CdV2As2O10 (Fdd2)

The starting structure is that of CdV2P2O10 (Fdd2), with P replaced by As.

VASP relaxed the atoms and the lattice in PBE+U, with PBE PAW potentials (O, V_pv, As, Cd), a 520 eV cutoff, Gaussian smearing of 0.05 eV, U = 3.25 eV on V d and 4×4×4 k-points along the computed cell's own vectors. r2SCAN was run once at that geometry, with no U, from the same starting spins. The spins are collinear and spin–orbit coupling is left out, so no moment has an orbital part. An atom's moment is the part within a sphere round it, so the atoms' moments needn't add up to the cell's. In a test, such moments on V to Ni lay typically 0.2 to 0.4 μB from measured ordered moments. In a test, a search of spin orders like the one below ended with antiparallel spins for three in four known antiferromagnets, and with parallel ones for seven in eight ferromagnets.

Computing times, on virtual CPUs of a shared Intel Xeon server
Method | k-points | Work | Runs | Total CPU time
PBE+U (VASP) | 4×4×4 | 1 cell of 30 atoms, relaxed | 4 | 4.3 h
r2SCAN (VASP) | 4×4×4 | 1 cell of 30 atoms, fixed geometry | 1 | 2.3 h
A total includes any relaxation, mostly from another method's geometry, and further runs for band edges, spin states, other properties or references, whose cells and meshes can differ.

The PBE+U formation energy is against the pure elements, each relaxed by the same method but with no U on V. It includes the fitted corrections of Wang et al. (2021) that the Materials Project uses: −0.687 eV for each O and −1.700 eV for each V. In a test on known compounds, such values lay typically 0.05 eV per atom from measured enthalpies, and over 0.18 in one case of ten. It doesn't show whether the crystal is stable against other compounds.

The crystal is orthorhombic, Fdd2 (No. 43), with a = 11.723 Å, b = 17.089 Å, c = 7.459 Å. These and the sites are of the conventional cell, and the computed one has 30 atoms.

Element | Site | Position | Spin moment in PBE+U (μB) | Spin moment in r2SCAN (μB)
O | 16b | 0.1189, 0.2725, 0.0272 | −0.01 | 0.00
O | 16b | 0.1188, 0.2303, 0.4896 | −0.01 | 0.00
O | 16b | 0.2610, 0.0943, 0.0673 | 0.00 | 0.01
O | 16b | 0.2437, 0.1033, 0.4314 | 0.00 | 0.00
O | 16b | 0.0028, 0.0883, 0.5081 | −0.12 | −0.15
V | 16b | 0.1364, 0.1308, 0.6415 | 1.07 | 1.07
As | 16b | 0.0018, 0.2111, 0.0071 | 0.01 | 0.01
Cd | 8a | 0, 0, 0.0074 | 0.01 | 0.01

Property | Method and value
Net spin moment of the 30-atom cell | PBE+U gives 4.00 μB, r2SCAN gives 4.00 μB
Formation energy | PBE+U gives −1.967 eV/atom
Volume | PBE+U gives 12.45 Å³ per atom

In PBE+U the state given has parallel spins, and a gap at the computed k-points. Its spins started with sizes of 3 μB on V. The crystal was first relaxed from a start with parallel spins, and two other patterns of signs were then tried at that geometry. The first state is the one given. The nearest other had antiparallel spins that cancel, and lay within 1 meV per atom of V of it, above or below. So small a difference leaves the true order open. The relaxation kept the symmetry of the atoms and their starting spins. Any distortions of under 0.02 Å were then averaged out.